Magnetic moments of Ca11Zn4Fe2As12 (C2/m)

The starting structure is that of Eu11Zn6Sb12 (C2/m), with the Zn on one of its sites replaced by Fe, Sb replaced by As, and Eu replaced by Ca.

Method
VASP relaxed the atoms and the lattice in PBE, with PBE PAW potentials (Ca_pv, Fe_pv, Zn, As), a 520 eV cutoff, Gaussian smearing of 0.1 eV and 6×3×6 k-points along the computed cell's own vectors. The spins are collinear and spin–orbit coupling is left out, so no moment has an orbital part. An atom's moment is the part within a sphere round it, so the atoms' moments needn't add up to the cell's. In a test, such moments on V to Ni lay typically 0.2 to 0.4 μB from measured ordered moments. In a test, a search of spin orders like the one below ended with antiparallel spins for three in four known antiferromagnets, and with parallel ones for seven in eight ferromagnets.

Computing times, on virtual CPUs of a shared server
Method | k-points | Work | Runs | Total CPU time
PBE (VASP) | 6×3×6 | 1 cell of 29 atoms, relaxed | 7 | 27 h
A total includes any relaxation, mostly from another method's geometry, and further runs for band edges, spin states, other properties or references, whose cells and meshes can differ.

The PBE formation energy is against the pure elements, each relaxed by the same method, and has no fitted corrections. In a test on known compounds, such values lay typically 0.05 eV per atom from measured enthalpies, and over 0.18 in one case of ten. It doesn't show whether the crystal is stable against other compounds.

Structure
The crystal is monoclinic (C2/m). Its 29-atom cell in JSON:
{"lattice_angstrom": [[0.0, 4.2473, 0.0], [-3.7888, 0.0, 10.6697], [14.7341, -2.1237, 0.048]], "species": ["Ca", "Ca", "Ca", "Ca", "Ca", "Ca", "Ca", "Ca", "Ca", "Ca", "Ca", "Fe", "Fe", "Zn", "Zn", "Zn", "Zn", "As", "As", "As", "As", "As", "As", "As", "As", "As", "As", "As", "As"], "fractional": [[0.9817, 0.3204, 0.9634], [0.0183, 0.6796, 0.0366], [0.8876, 0.4972, 0.7752], [0.1124, 0.5028, 0.2248], [0.8728, 0.9852, 0.7457], [0.1272, 0.0148, 0.2543], [0.7996, 0.6502, 0.5993], [0.2004, 0.3498, 0.4007], [0.7206, 0.8662, 0.4412], [0.2794, 0.1338, 0.5588], [0.0, 0.0, 0.0], [0.784, 0.3266, 0.5679], [0.216, 0.6734, 0.4321], [0.6007, 0.7485, 0.2014], [0.3993, 0.2515, 0.7986], [0.4517, 0.7588, 0.9035], [0.5483, 0.2412, 0.0965], [0.9109, 0.7687, 0.8219], [0.0891, 0.2313, 0.1781], [0.8509, 0.2243, 0.7018], [0.1491, 0.7757, 0.2982], [0.6934, 0.5521, 0.3868], [0.3066, 0.4479, 0.6132], [0.5457, 0.8803, 0.0914], [0.4543, 0.1197, 0.9086], [0.5428, 0.5042, 0.0856], [0.4572, 0.4958, 0.9144], [0.2921, 0.8537, 0.5843], [0.7079, 0.1463, 0.4157]]}

Spin moments in μB, in the same order of atoms:
PBE: 0.00 0.00 0.02 −0.02 −0.01 0.01 0.01 −0.01 0.01 −0.01 0.00 2.76 −2.76 0.00 0.00 0.00 0.00 0.00 0.00 0.02 −0.02 −0.04 0.04 0.00 0.00 0.00 0.00 −0.03 0.03

Results
Property | Method and value
Net spin moment of the 29-atom cell | PBE gives 0.00 μB
Formation energy | PBE gives −0.866 eV/atom
Volume | PBE gives 23.05 Å³ per atom

In PBE the state given has antiparallel spins that cancel, and no gap or one of under 0.1 eV. Its spins started with sizes of 3 μB on Fe. The crystal was first relaxed from a start with parallel spins, and one other pattern of signs was then tried at that geometry. That lay 45 meV per atom of Fe below the first state, so it was relaxed in its turn and is the one given. The first had parallel spins, with a net moment of 7.36 μB for this cell. An order that wasn't tried may lie lower. The relaxation kept the symmetry of the atoms and their starting spins. Any distortions of under 0.02 Å were then averaged out.